Relaxed structures: FeAu7

In FeAu7, one Fe atom in 4 was replaced by V or Cu. All runs used one cell of 32 atoms, in which the atoms and the lattice relaxed.

V substituting for Fe in FeAu7 (I4/mmm), 1 in 4, spin-polarized, relaxed in PBEsol:
{"group": "I4/mmm", "cell": {"a": 8.078, "c": 16.299}, "sites": [["Au", "4c", 0, 0.5, 0], ["Au", "4e", 0, 0, 0.2495], ["Au", "8f", 0.25, 0.25, 0.25], ["Au", "8h", 0.2496, 0.2496, 0.5], ["Au", "16n", 0, 0.2491, 0.3753], ["Au", "16n", 0, 0.2517, 0.1257], ["Fe", "2b", 0, 0, 0.5], ["Fe", "4d", 0, 0.5, 0.25], ["V", "2a", 0, 0, 0]]}

Cu substituting for Fe in FeAu7 (I4/mmm), 1 in 4, spin-polarized, relaxed in PBEsol:
{"group": "I4/mmm", "cell": {"a": 8.027, "c": 16.411}, "sites": [["Au", "4c", 0, 0.5, 0], ["Au", "4e", 0, 0, 0.2499], ["Au", "8f", 0.25, 0.25, 0.25], ["Au", "8h", 0.2493, 0.2493, 0], ["Au", "16n", 0, 0.2498, 0.3754], ["Au", "16n", 0, 0.2503, 0.1253], ["Cu", "2a", 0, 0, 0], ["Fe", "2b", 0, 0, 0.5], ["Fe", "4d", 0, 0.5, 0.25]]}
